Relaxed structures from a DFT study of S on As's site in InAs (F-43m)

They can include metastable forms and reference structures, such as a clean host or a free molecule. Learned potentials proposed many of the starting structures, and made any amorphous part.

A periodic cell (As26In27S, charge +1), relaxed in r2SCAN+rVV10:
54
Lattice="9.1235 0 -9.1235 0 9.1235 -9.1235 9.1235 9.1235 0" pbc="T T T"
S 10.642 10.636 -16.725
As 13.686 13.681 -16.708
As 16.737 16.732 -16.715
As 10.632 7.605 -13.693
As 7.609 10.629 -13.693
As 13.686 10.662 -13.684
As 10.667 13.685 -13.685
As 16.728 13.694 -13.685
As 13.691 16.732 -13.684
In 6.086 6.09 -12.165
In 9.132 9.13 -12.152
In 12.167 12.168 -12.144
As 10.625 4.558 -10.647
As 7.598 7.609 -10.649
As 13.682 7.604 -10.64
As 4.551 10.63 -10.639
As 10.644 10.644 -10.64
As 16.729 10.66 -10.645
As 7.605 13.68 -10.644
As 13.689 13.694 -10.646
As 10.659 16.73 -10.637
In 9.126 6.105 -9.128
In 6.095 9.134 -9.119
In 12.163 9.129 -9.122
In 9.124 12.165 -9.123
In 15.19 12.162 -9.123
In 12.16 15.193 -9.116
As 7.604 4.559 -7.629
As 4.553 7.608 -7.619
As 10.645 7.605 -7.606
As 7.608 10.643 -7.602
As 13.678 10.643 -7.605
As 10.645 13.672 -7.604
In 3.045 3.042 -6.079
In 9.097 3.083 -6.053
In 6.083 6.086 -6.078
In 12.169 6.105 -6.083
In 3.062 9.115 -6.061
In 9.129 9.126 -6.087
In 15.196 9.132 -6.09
In 6.103 12.166 -6.08
In 9.134 15.194 -6.09
As 4.564 4.557 -4.565
As 7.609 7.601 -4.57
As 10.643 10.642 -4.571
In 12.161 9.129 -3.055
In 9.128 12.163 -3.06
In 6.083 3.047 -3.039
In 3.056 6.084 -3.041
In 9.117 6.087 -3.038
In 6.088 9.107 -3.042
In 3.059 3.073 -0.018
In 6.088 6.087 -0.009
In 9.115 9.12 -0.014

A periodic cell (As26In27S, charge -1), relaxed in r2SCAN+rVV10:
54
Lattice="9.1235 0 -9.1235 0 9.1235 -9.1235 9.1235 9.1235 0" pbc="T T T"
As 13.676 13.68 -16.762
S 10.641 10.631 -16.737
As 16.734 16.708 -16.711
In 6.09 9.108 -15.187
In 9.112 12.123 -15.212
As 10.638 7.605 -13.697
As 7.607 10.625 -13.68
As 13.667 10.633 -13.726
As 16.73 13.644 -13.684
As 10.636 13.671 -13.721
As 13.682 16.692 -13.694
In 3.066 9.111 -12.164
In 9.119 9.111 -12.164
In 12.161 12.166 -12.191
In 15.218 15.191 -12.168
As 13.689 7.609 -10.664
As 4.575 10.63 -10.652
As 10.645 10.641 -10.657
As 13.699 13.646 -10.659
As 7.603 13.688 -10.67
As 10.673 4.56 -10.634
As 7.619 7.574 -10.646
As 16.751 10.627 -10.637
As 10.666 16.708 -10.646
In 6.098 9.114 -9.152
In 6.113 3.041 -9.114
In 9.142 6.073 -9.127
In 0.022 9.095 -9.109
In 12.18 9.138 -9.132
In 3.046 12.127 -9.14
In 9.122 12.175 -9.14
In 12.187 15.179 -9.132
As 7.634 4.555 -7.6
As 4.571 7.602 -7.634
As 10.653 7.612 -7.615
As 7.603 10.642 -7.62
As 13.705 10.633 -7.599
As 10.654 13.663 -7.605
In 3.065 3.041 -6.072
In 6.08 6.083 -6.11
In 12.168 6.073 -6.103
In 3.018 9.103 -6.132
In 9.13 9.136 -6.091
In 6.072 12.173 -6.108
In 9.131 15.18 -6.07
As 4.582 4.569 -4.566
As 7.607 7.6 -4.582
As 10.659 10.632 -4.562
In 6.083 3.028 -3.053
In 3.044 6.086 -3.068
In 9.138 6.088 -3.054
In 6.092 9.135 -3.062
In 0.032 3.042 -3.024
In 6.098 6.095 -0.019

A periodic cell (As26In27S, atomic moments summing to 0.6 μB), relaxed in r2SCAN+rVV10:
54
Lattice="9.1235 0 -9.1235 0 9.1235 -9.1235 9.1235 9.1235 0" pbc="T T T"
S 10.628 10.621 -16.743
As 13.667 13.678 -16.731
As 16.725 16.723 -16.713
As 10.63 7.61 -13.692
As 7.608 10.638 -13.689
As 13.669 10.652 -13.707
As 10.642 13.679 -13.703
As 16.72 13.677 -13.686
As 13.684 16.72 -13.689
In 6.088 6.089 -12.163
In 9.122 9.131 -12.161
In 12.161 12.173 -12.167
As 13.688 13.679 -10.652
As 10.642 4.562 -10.64
As 7.607 7.603 -10.646
As 13.679 7.605 -10.649
As 4.562 10.639 -10.644
As 10.644 10.648 -10.648
As 16.728 10.65 -10.645
As 7.599 13.686 -10.648
As 10.659 16.724 -10.647
In 6.081 3.047 -9.116
In 9.128 6.095 -9.128
In 6.092 9.131 -9.132
In 12.164 9.133 -9.125
In 9.124 12.171 -9.128
In 12.169 15.196 -9.123
As 7.614 4.563 -7.614
As 4.557 7.613 -7.625
As 10.644 7.61 -7.607
As 7.603 10.647 -7.609
As 13.683 10.644 -7.603
As 10.647 13.676 -7.603
In 6.079 0.008 -6.076
In 9.108 3.038 -6.085
In 3.054 3.052 -6.073
In 6.08 6.095 -6.094
In 12.163 6.093 -6.086
In 3.032 9.112 -6.095
In 9.126 9.135 -6.087
In 6.083 12.173 -6.094
In 9.128 15.196 -6.079
As 4.574 4.572 -4.564
As 7.603 7.607 -4.571
As 10.647 10.645 -4.566
In 3.043 6.087 -3.053
In 6.077 9.124 -3.051
In 3.05 0.007 -3.048
In 0.01 3.048 -3.044
In 6.084 3.044 -3.045
In 9.119 6.087 -3.043
In 3.041 3.035 -0.018
In 6.08 6.086 -0.005
In 9.113 9.102 -0.012

A periodic cell (As63In64S, charge +1), relaxed in r2SCAN+rVV10:
128
Lattice="-12.1647 0 12.1647 0 12.1647 12.1647 -12.1647 12.1647 0" pbc="T T T"
In -6.083 6.083 0.003
In -6.088 3.044 3.043
In -9.121 6.077 3.043
In -3.039 6.08 3.044
In -6.087 9.128 3.045
In -0.026 3.07 3.066
In -9.105 12.148 3.06
As -4.561 4.561 4.56
As -7.604 7.603 4.56
As -10.659 10.654 4.551
As -13.677 13.669 4.552
In -6.083 0.004 6.081
In -9.122 3.044 6.076
In -3.038 3.047 6.079
In -12.162 6.083 6.081
In -6.082 6.083 6.083
In -0.005 6.08 6.079
In -15.205 9.125 6.081
In -9.118 9.127 6.078
In -3.043 9.121 6.084
In -12.161 12.168 6.099
In -6.086 12.159 6.079
In -9.124 15.206 6.102
As -7.605 4.56 7.603
As -10.642 7.604 7.602
As -4.562 7.602 7.602
As -13.686 10.645 7.603
As -7.603 10.644 7.602
As -16.726 13.688 7.602
As -10.643 13.686 7.612
As -13.685 16.726 7.602
In -6.086 3.046 9.127
In -15.207 6.084 9.122
In -9.119 6.079 9.126
In -3.043 6.084 9.122
In -18.248 9.125 9.124
In -12.162 9.126 9.122
In -6.081 9.121 9.122
In -0.006 9.127 9.127
In -15.206 12.169 9.124
In -9.121 12.162 9.128
In -3.038 12.159 9.126
In -12.167 15.209 9.128
In -6.082 15.203 9.123
In -9.127 18.248 9.124
As -13.689 7.608 10.64
As -7.604 7.602 10.644
As -16.726 10.645 10.643
As -10.645 10.645 10.644
As -4.561 10.644 10.644
As -13.685 13.685 10.644
As -7.603 13.686 10.643
As -16.727 16.726 10.645
As -10.643 16.726 10.644
As -13.685 19.768 10.644
As -10.664 4.553 10.651
As -19.778 13.67 10.652
In -9.102 3.067 12.142
In -0.016 12.15 12.147
In -12.165 6.104 12.163
In -6.086 6.079 12.16
In -15.207 9.126 12.167
In -9.121 9.128 12.161
In -3.037 9.128 12.159
In -18.231 12.168 12.167
In -12.164 12.166 12.165
In -6.088 12.162 12.161
In -15.201 15.209 12.162
In -9.124 15.205 12.165
In -3.061 15.204 12.163
In -12.168 18.241 12.161
In -9.127 21.271 12.167
As -13.678 4.554 13.664
As -16.726 7.604 13.687
As -10.645 7.612 13.684
As -13.685 10.645 13.684
As -7.603 10.644 13.685
As -19.778 10.654 13.669
S -22.81 13.687 13.685
As -16.718 13.686 13.686
As -10.644 13.685 13.685
As -4.572 13.685 13.684
As -19.776 16.718 13.703
As -13.685 16.726 13.686
As -7.603 16.726 13.683
As -16.726 19.768 13.683
As -10.644 19.757 13.685
As -13.674 22.819 13.7
In -9.124 6.104 15.204
In -12.168 9.129 15.208
In -6.082 9.126 15.202
In -15.201 12.162 15.208
In -9.124 12.165 15.204
In -3.058 12.167 15.201
In -18.228 15.206 15.206
In -12.164 15.205 15.204
In -15.205 18.248 15.202
In -12.162 21.272 15.203
As -13.685 7.602 16.725
As -16.727 10.644 16.725
As -10.643 10.644 16.725
As -19.777 13.703 16.718
As -13.686 13.686 16.726
As -7.603 13.684 16.725
As -22.789 16.719 16.718
As -16.724 16.73 16.728
As -10.646 16.726 16.725
As -19.765 19.772 16.728
As -13.685 19.767 16.726
As -16.727 22.809 16.726
In -9.127 9.125 18.247
In -12.168 12.162 18.241
In -15.206 15.203 18.247
In -18.247 18.249 18.247
As -13.685 10.644 19.767
As -16.726 13.682 19.767
As -10.645 13.685 19.757
As -19.765 16.73 19.77
As -13.688 16.73 19.764
As -22.811 19.768 19.767
As -16.727 19.77 19.767
As -19.766 22.809 19.765
In -9.127 12.167 21.27
In -12.165 15.205 21.267
As -13.676 13.702 22.817
As -16.729 16.73 22.806
As -19.767 19.767 22.808
As -22.794 22.818 22.818

A periodic cell (As26In27S, charge +1), relaxed in HSE06:
54
Lattice="9.1235 0 -9.1235 0 9.1235 -9.1235 9.1235 9.1235 0" pbc="T T T"
S 10.642 10.636 -16.725
As 13.686 13.681 -16.708
As 16.737 16.732 -16.715
As 10.632 7.605 -13.693
As 7.609 10.629 -13.693
As 13.686 10.662 -13.684
As 10.667 13.685 -13.685
As 16.728 13.694 -13.685
As 13.691 16.732 -13.684
In 6.086 6.09 -12.165
In 9.132 9.13 -12.152
In 12.167 12.168 -12.144
As 10.625 4.558 -10.647
As 7.598 7.609 -10.649
As 13.682 7.604 -10.64
As 4.551 10.63 -10.639
As 10.644 10.644 -10.64
As 16.729 10.66 -10.645
As 7.605 13.68 -10.644
As 13.689 13.694 -10.646
As 10.659 16.73 -10.637
In 9.126 6.105 -9.128
In 6.095 9.134 -9.119
In 12.163 9.129 -9.122
In 9.124 12.165 -9.123
In 15.19 12.162 -9.123
In 12.16 15.193 -9.116
As 7.604 4.559 -7.629
As 4.553 7.608 -7.619
As 10.645 7.605 -7.606
As 7.608 10.643 -7.602
As 13.678 10.643 -7.605
As 10.645 13.672 -7.604
In 3.045 3.042 -6.079
In 9.097 3.083 -6.053
In 6.083 6.086 -6.078
In 12.169 6.105 -6.083
In 3.062 9.115 -6.061
In 9.129 9.126 -6.087
In 15.196 9.132 -6.09
In 6.103 12.166 -6.08
In 9.134 15.194 -6.09
As 4.564 4.557 -4.565
As 7.609 7.601 -4.57
As 10.643 10.642 -4.571
In 12.161 9.129 -3.055
In 9.128 12.163 -3.06
In 6.083 3.047 -3.039
In 3.056 6.084 -3.041
In 9.117 6.087 -3.038
In 6.088 9.107 -3.042
In 3.059 3.073 -0.018
In 6.088 6.087 -0.009
In 9.115 9.12 -0.014

A periodic cell (As26In27S, net moment 1 μB), relaxed in HSE06:
54
Lattice="9.1235 0 -9.1235 0 9.1235 -9.1235 9.1235 9.1235 0" pbc="T T T"
S 10.628 10.621 -16.743
As 13.667 13.678 -16.731
As 16.725 16.723 -16.713
As 10.63 7.61 -13.692
As 7.608 10.638 -13.689
As 13.669 10.652 -13.707
As 10.642 13.679 -13.703
As 16.72 13.677 -13.686
As 13.684 16.72 -13.689
In 6.088 6.089 -12.163
In 9.122 9.131 -12.161
In 12.161 12.173 -12.167
As 13.688 13.679 -10.652
As 10.642 4.562 -10.64
As 7.607 7.603 -10.646
As 13.679 7.605 -10.649
As 4.562 10.639 -10.644
As 10.644 10.648 -10.648
As 16.728 10.65 -10.645
As 7.599 13.686 -10.648
As 10.659 16.724 -10.647
In 6.081 3.047 -9.116
In 9.128 6.095 -9.128
In 6.092 9.131 -9.132
In 12.164 9.133 -9.125
In 9.124 12.171 -9.128
In 12.169 15.196 -9.123
As 7.614 4.563 -7.614
As 4.557 7.613 -7.625
As 10.644 7.61 -7.607
As 7.603 10.647 -7.609
As 13.683 10.644 -7.603
As 10.647 13.676 -7.603
In 6.079 0.008 -6.076
In 9.108 3.038 -6.085
In 3.054 3.052 -6.073
In 6.08 6.095 -6.094
In 12.163 6.093 -6.086
In 3.032 9.112 -6.095
In 9.126 9.135 -6.087
In 6.083 12.173 -6.094
In 9.128 15.196 -6.079
As 4.574 4.572 -4.564
As 7.603 7.607 -4.571
As 10.647 10.645 -4.566
In 3.043 6.087 -3.053
In 6.077 9.124 -3.051
In 3.05 0.007 -3.048
In 0.01 3.048 -3.044
In 6.084 3.044 -3.045
In 9.119 6.087 -3.043
In 3.041 3.035 -0.018
In 6.08 6.086 -0.005
In 9.113 9.102 -0.012

A periodic cell (As26In27S, charge -1), relaxed in HSE06:
54
Lattice="9.1235 0 -9.1235 0 9.1235 -9.1235 9.1235 9.1235 0" pbc="T T T"
As 13.676 13.68 -16.762
S 10.641 10.631 -16.737
As 16.734 16.708 -16.711
In 6.09 9.108 -15.187
In 9.112 12.123 -15.212
As 10.638 7.605 -13.697
As 7.607 10.625 -13.68
As 13.667 10.633 -13.726
As 16.73 13.644 -13.684
As 10.636 13.671 -13.721
As 13.682 16.692 -13.694
In 3.066 9.111 -12.164
In 9.119 9.111 -12.164
In 12.161 12.166 -12.191
In 15.218 15.191 -12.168
As 13.689 7.609 -10.664
As 4.575 10.63 -10.652
As 10.645 10.641 -10.657
As 13.699 13.646 -10.659
As 7.603 13.688 -10.67
As 10.673 4.56 -10.634
As 7.619 7.574 -10.646
As 16.751 10.627 -10.637
As 10.666 16.708 -10.646
In 6.098 9.114 -9.152
In 6.113 3.041 -9.114
In 9.142 6.073 -9.127
In 0.022 9.095 -9.109
In 12.18 9.138 -9.132
In 3.046 12.127 -9.14
In 9.122 12.175 -9.14
In 12.187 15.179 -9.132
As 7.634 4.555 -7.6
As 4.571 7.602 -7.634
As 10.653 7.612 -7.615
As 7.603 10.642 -7.62
As 13.705 10.633 -7.599
As 10.654 13.663 -7.605
In 3.065 3.041 -6.072
In 6.08 6.083 -6.11
In 12.168 6.073 -6.103
In 3.018 9.103 -6.132
In 9.13 9.136 -6.091
In 6.072 12.173 -6.108
In 9.131 15.18 -6.07
As 4.582 4.569 -4.566
As 7.607 7.6 -4.582
As 10.659 10.632 -4.562
In 6.083 3.028 -3.053
In 3.044 6.086 -3.068
In 9.138 6.088 -3.054
In 6.092 9.135 -3.062
In 0.032 3.042 -3.024
In 6.098 6.095 -0.019

A periodic cell (As26In27S, charge +1), relaxed in DD-RSH-CAM:
54
Lattice="9.1235 0 -9.1235 0 9.1235 -9.1235 9.1235 9.1235 0" pbc="T T T"
S 10.642 10.636 -16.725
As 13.686 13.681 -16.708
As 16.737 16.732 -16.715
As 10.632 7.605 -13.693
As 7.609 10.629 -13.693
As 13.686 10.662 -13.684
As 10.667 13.685 -13.685
As 16.728 13.694 -13.685
As 13.691 16.732 -13.684
In 6.086 6.09 -12.165
In 9.132 9.13 -12.152
In 12.167 12.168 -12.144
As 10.625 4.558 -10.647
As 7.598 7.609 -10.649
As 13.682 7.604 -10.64
As 4.551 10.63 -10.639
As 10.644 10.644 -10.64
As 16.729 10.66 -10.645
As 7.605 13.68 -10.644
As 13.689 13.694 -10.646
As 10.659 16.73 -10.637
In 9.126 6.105 -9.128
In 6.095 9.134 -9.119
In 12.163 9.129 -9.122
In 9.124 12.165 -9.123
In 15.19 12.162 -9.123
In 12.16 15.193 -9.116
As 7.604 4.559 -7.629
As 4.553 7.608 -7.619
As 10.645 7.605 -7.606
As 7.608 10.643 -7.602
As 13.678 10.643 -7.605
As 10.645 13.672 -7.604
In 3.045 3.042 -6.079
In 9.097 3.083 -6.053
In 6.083 6.086 -6.078
In 12.169 6.105 -6.083
In 3.062 9.115 -6.061
In 9.129 9.126 -6.087
In 15.196 9.132 -6.09
In 6.103 12.166 -6.08
In 9.134 15.194 -6.09
As 4.564 4.557 -4.565
As 7.609 7.601 -4.57
As 10.643 10.642 -4.571
In 12.161 9.129 -3.055
In 9.128 12.163 -3.06
In 6.083 3.047 -3.039
In 3.056 6.084 -3.041
In 9.117 6.087 -3.038
In 6.088 9.107 -3.042
In 3.059 3.073 -0.018
In 6.088 6.087 -0.009
In 9.115 9.12 -0.014

A periodic cell (As26In27S, net moment 1 μB), relaxed in DD-RSH-CAM:
54
Lattice="9.1235 0 -9.1235 0 9.1235 -9.1235 9.1235 9.1235 0" pbc="T T T"
S 10.628 10.621 -16.743
As 13.667 13.678 -16.731
As 16.725 16.723 -16.713
As 10.63 7.61 -13.692
As 7.608 10.638 -13.689
As 13.669 10.652 -13.707
As 10.642 13.679 -13.703
As 16.72 13.677 -13.686
As 13.684 16.72 -13.689
In 6.088 6.089 -12.163
In 9.122 9.131 -12.161
In 12.161 12.173 -12.167
As 13.688 13.679 -10.652
As 10.642 4.562 -10.64
As 7.607 7.603 -10.646
As 13.679 7.605 -10.649
As 4.562 10.639 -10.644
As 10.644 10.648 -10.648
As 16.728 10.65 -10.645
As 7.599 13.686 -10.648
As 10.659 16.724 -10.647
In 6.081 3.047 -9.116
In 9.128 6.095 -9.128
In 6.092 9.131 -9.132
In 12.164 9.133 -9.125
In 9.124 12.171 -9.128
In 12.169 15.196 -9.123
As 7.614 4.563 -7.614
As 4.557 7.613 -7.625
As 10.644 7.61 -7.607
As 7.603 10.647 -7.609
As 13.683 10.644 -7.603
As 10.647 13.676 -7.603
In 6.079 0.008 -6.076
In 9.108 3.038 -6.085
In 3.054 3.052 -6.073
In 6.08 6.095 -6.094
In 12.163 6.093 -6.086
In 3.032 9.112 -6.095
In 9.126 9.135 -6.087
In 6.083 12.173 -6.094
In 9.128 15.196 -6.079
As 4.574 4.572 -4.564
As 7.603 7.607 -4.571
As 10.647 10.645 -4.566
In 3.043 6.087 -3.053
In 6.077 9.124 -3.051
In 3.05 0.007 -3.048
In 0.01 3.048 -3.044
In 6.084 3.044 -3.045
In 9.119 6.087 -3.043
In 3.041 3.035 -0.018
In 6.08 6.086 -0.005
In 9.113 9.102 -0.012

A periodic cell (As26In27S, charge -1), relaxed in DD-RSH-CAM:
54
Lattice="9.1235 0 -9.1235 0 9.1235 -9.1235 9.1235 9.1235 0" pbc="T T T"
As 13.673 13.675 -16.76
S 10.642 10.621 -16.741
As 16.737 16.715 -16.715
In 6.093 9.112 -15.189
In 9.124 12.11 -15.224
As 10.641 7.607 -13.698
As 7.611 10.633 -13.683
As 13.667 10.633 -13.725
As 16.731 13.648 -13.686
As 10.631 13.67 -13.72
As 13.686 16.695 -13.695
In 3.068 9.113 -12.164
In 9.119 9.114 -12.171
In 6.084 12.149 -12.178
In 12.157 12.164 -12.195
In 15.218 15.189 -12.167
As 13.694 7.606 -10.664
As 4.575 10.636 -10.652
As 10.646 10.641 -10.657
As 13.697 13.646 -10.656
As 7.602 13.691 -10.667
As 10.675 4.555 -10.634
As 7.622 7.579 -10.646
As 16.752 10.627 -10.636
As 10.665 16.716 -10.646
In 6.094 9.115 -9.152
In 6.115 3.039 -9.113
In 9.142 6.067 -9.127
In 0.028 9.101 -9.104
In 12.181 9.132 -9.136
In 3.038 12.114 -9.133
In 9.123 12.175 -9.142
In 12.186 15.185 -9.134
As 7.635 4.553 -7.595
As 4.568 7.607 -7.629
As 10.653 7.611 -7.614
As 7.606 10.641 -7.621
As 13.703 10.634 -7.601
As 10.656 13.668 -7.607
In 3.064 3.041 -6.075
In 6.079 6.082 -6.112
In 12.166 6.068 -6.102
In 3.01 9.109 -6.134
In 9.129 9.132 -6.088
In 6.072 12.168 -6.109
In 9.131 15.185 -6.074
As 4.58 4.571 -4.564
As 7.605 7.601 -4.577
As 10.661 10.634 -4.56
In 3.037 6.085 -3.065
In 9.139 6.086 -3.052
In 6.089 9.138 -3.06
In 0.03 3.04 -3.024
In 6.096 6.09 -0.009
